Relaxed structures: IrF4

Biaxial strain was applied to IrF4 in the (100) plane. Positive strain is tensile. The atoms and the rest of the lattice relaxed, so that the only stress is the imposed one.

IrF4 (Fdd2), spin-polarized, relaxed in r2SCAN (VASP):
{"group": "Fdd2", "cell": {"a": 9.246, "b": 9.734, "c": 5.667}, "sites": [["F", "16b", 0.124, 0.3309, 0.5061], ["F", "16b", 0.1245, 0.0803, 0.7788], ["Ir", "8a", 0, 0, 0]]}

IrF4 (Fdd2), spin-polarized, relaxed in PBEsol (VASP):
{"group": "Fdd2", "cell": {"a": 9.342, "b": 9.583, "c": 5.789}, "sites": [["F", "16b", 0.1172, 0.0891, 0.2533], ["F", "16b", 0.1181, 0.0881, 0.7817], ["Ir", "8a", 0, 0, 0.9997]]}

IrF4 (Fdd2), -1% biaxial strain in the (100) plane, spin-polarized, relaxed in r2SCAN (VASP):
{"group": "Fdd2", "cell": {"a": 9.34, "b": 9.636, "c": 5.609}, "sites": [["F", "16b", 0.1234, 0.3298, 0.5076], ["F", "16b", 0.1245, 0.0797, 0.7771], ["Ir", "8a", 0, 0, 0.0004]]}

IrF4 (Fdd2), -1% biaxial strain in the (100) plane, spin-polarized, relaxed in PBEsol (VASP):
{"group": "Fdd2", "cell": {"a": 9.44, "b": 9.488, "c": 5.731}, "sites": [["F", "16b", 0.1176, 0.4115, 0.2451], ["F", "16b", 0.1178, 0.4119, 0.72], ["Ir", "8a", 0, 0, 0.0001]]}

IrF4 (Fdd2), -0.5% biaxial strain in the (100) plane, spin-polarized, relaxed in r2SCAN (VASP):
{"group": "Fdd2", "cell": {"a": 9.293, "b": 9.684, "c": 5.638}, "sites": [["F", "16b", 0.1237, 0.3303, 0.5069], ["F", "16b", 0.1245, 0.08, 0.7779], ["Ir", "8a", 0, 0, 0.0002]]}

IrF4 (Fdd2), -0.5% biaxial strain in the (100) plane, spin-polarized, relaxed in PBEsol (VASP):
{"group": "Fdd2", "cell": {"a": 9.393, "b": 9.536, "c": 5.76}, "sites": [["F", "16b", 0.1174, 0.0889, 0.2541], ["F", "16b", 0.1179, 0.0882, 0.7809], ["Ir", "8a", 0, 0, 0.9998]]}

IrF4 (Fdd2), +0.5% biaxial strain in the (100) plane, spin-polarized, relaxed in r2SCAN (VASP):
{"group": "Fdd2", "cell": {"a": 9.199, "b": 9.782, "c": 5.694}, "sites": [["F", "16b", 0.1244, 0.3314, 0.5054], ["F", "16b", 0.1246, 0.0806, 0.7796], ["Ir", "8a", 0, 0, 0.9999]]}

IrF4 (Fdd2), +0.5% biaxial strain in the (100) plane, spin-polarized, relaxed in PBEsol (VASP):
{"group": "Fdd2", "cell": {"a": 9.294, "b": 9.632, "c": 5.818}, "sites": [["F", "16b", 0.117, 0.0895, 0.2525], ["F", "16b", 0.1182, 0.0881, 0.7826], ["Ir", "8a", 0, 0, 0.9996]]}

IrF4 (Fdd2), +1% biaxial strain in the (100) plane, spin-polarized, relaxed in r2SCAN (VASP):
{"group": "Fdd2", "cell": {"a": 9.151, "b": 9.83, "c": 5.723}, "sites": [["F", "16b", 0.1246, 0.0809, 0.7804], ["F", "16b", 0.1247, 0.3319, 0.5047], ["Ir", "8a", 0, 0, 0.9997]]}

IrF4 (Fdd2), +1% biaxial strain in the (100) plane, spin-polarized, relaxed in PBEsol (VASP):
{"group": "Fdd2", "cell": {"a": 9.245, "b": 9.68, "c": 5.847}, "sites": [["F", "16b", 0.1168, 0.4102, 0.2483], ["F", "16b", 0.1184, 0.4119, 0.7166], ["Ir", "8a", 0, 0, 0.0005]]}

IrF4 (Fdd2), +1% biaxial strain in the (100) plane, other dimensions held, spin-polarized, relaxed in r2SCAN (VASP):
{"group": "Fdd2", "cell": {"a": 9.246, "b": 9.83, "c": 5.723}, "sites": [["F", "16b", 0.1234, 0.081, 0.7809], ["F", "16b", 0.125, 0.3325, 0.5041], ["Ir", "8a", 0, 0, 0.9999]]}

IrF4 (Fdd2), +1% biaxial strain in the (100) plane, other dimensions held, spin-polarized, relaxed in PBEsol (VASP):
{"group": "Fdd2", "cell": {"a": 9.342, "b": 9.68, "c": 5.847}, "sites": [["F", "16b", 0.1154, 0.4084, 0.2488], ["F", "16b", 0.1162, 0.4104, 0.716], ["Ir", "8a", 0, 0, 0.0005]]}
